Computed properties of NiPdB (P4/nbm)

This crystal was built from Ni2B (I4/mcm) by making a 2 + 2 superlattice of Ni and Pd (001) planes.

The DFT code relaxed the cell in r2SCAN, with the DFT code's soft PAW datasets, plane waves to 500 eV, Gaussian smearing of 0.1 eV. A copy was also relaxed with the hybrid HSE06, PBEsol and the machine-learned potential MACE-MPA-0.

Computing times, on virtual CPUs of a shared AMD EPYC server
Method | k-points | One run
r2SCAN | 6×6×4 | 2.5 min on 1 CPU
PBEsol | 6×6×4 | 93 s on 1 CPU
r2SCAN+rVV10 | 6×6×4 | 61 s on 2 CPUs
HSE06 | 6×6×4 | 3.1 min on 12 CPUs
MACE-MPA-0 | n/a | under 1 s on 1 CPU
One run is the wall time to compute the 24-atom cell from scratch, at fixed geometry with those k-points, plus any analysis of its bands, orbitals and charges, which differs between methods.

A machine-learned potential finds that this structure, once disturbed, distorts and gains at least 25 meV per atom. The properties listed below are for a state with no moment on Ni. HSE06 tends to make a metal's bands too wide and its moments too large, so a GGA is often nearer to measurement. The density of states is a broadened average over interpolated bands, and can be 20% or more from the value at the Fermi level itself.

The crystal is tetragonal, P4/nbm (No. 125, origin choice 1), with a = 5.186 Å, c = 9.130 Å. Its sites are B 2a (0, 0, 0), 2b (0, 0, 1/2), 4g (0, 0, 0.295); Pd 8m (0.181, 0.319, 0.138); Ni 8m (0.333, 0.167, 0.388).

Property | r2SCAN | HSE06 | PBEsol | MACE-MPA-0
Formation energy (eV/atom) | −0.133 | −0.149 | −0.200 | −0.150
Volume per atom (Å³) | 10.23 | 10.21 | 10.07 | 10.54
Density of states within 0.4 eV of E_F (states/eV per atom) | 0.52 | 0.32 | 0.57 | n/a

It has no band gap in r2SCAN, and the states at the Fermi level are mainly Ni d and Pd d. It has none in HSE06 either.

At 0 K, PBEsol finds it unstable, with imaginary vibration at the zone centre (down to 37i cm⁻¹).